Tetragonal TiTaN2 from first principles

TiTaN2 was modelled from TiNbN2 (P4/mmm; itself made from TiN by substitution) by rearranging the Ti and Nb atoms into a pattern of space group R-3m, then replacing Nb by Ta, then relaxing it anew from a structure of space group I41/amd.

Structure relaxed by PBE in a DFT program. Relaxed separately: the machine-learned potential PET-OMAD-S and r2SCAN.

Computing times, on virtual CPUs of a shared Intel Xeon (Granite Rapids) server
Method | k-points | One run
PBE | 12×12×12 | 76 s on 1 CPU
r2SCAN | 12×12×12 | 3.4 min on 1 CPU
PET-OMAD-S | n/a | under 1 s on 1 CPU
One run is the wall time to compute the 8-atom cell from scratch, at fixed geometry with those k-points, plus any analysis of its bands, orbitals and charges, which differs between methods.

The density of states is a broadened average over interpolated bands, and can be 20% or more from the value at the Fermi level itself.

Tetragonal, I41/amd (No. 141, origin choice 1), with a = 4.339 Å, c = 8.676 Å
N 8e (0, 0, 0.247)
Ti 4a (0, 0, 0)
Ta 4b (0, 0, 1/2)

Property | Method and value
Formation energy (eV/atom) | PBE gives −1.318, PET-OMAD-S gives −1.563, r2SCAN gives −1.506
Volume per atom (Å³) | PBE gives 10.21, PET-OMAD-S gives 9.92, r2SCAN gives 10.08
Bulk modulus (GPa) | PBE gives 305
Density of states at E_F (states/eV per atom) | PBE gives 0.44, r2SCAN gives 0.42
Shear modulus (GPa) | PBE gives 163
Debye temperature from elasticity (K) | PBE gives 604
Highest phonon at Γ (cm⁻¹) | PBE gives 569, PET-OMAD-S gives 582

It has no band gap in PBE, and the states at the Fermi level are mainly Ti d and Ta d.

At 0 K, PBE finds no imaginary vibration at the zone centre, though PET-OMAD-S finds it unstable, with imaginary vibration at the zone centre (down to 114i cm⁻¹).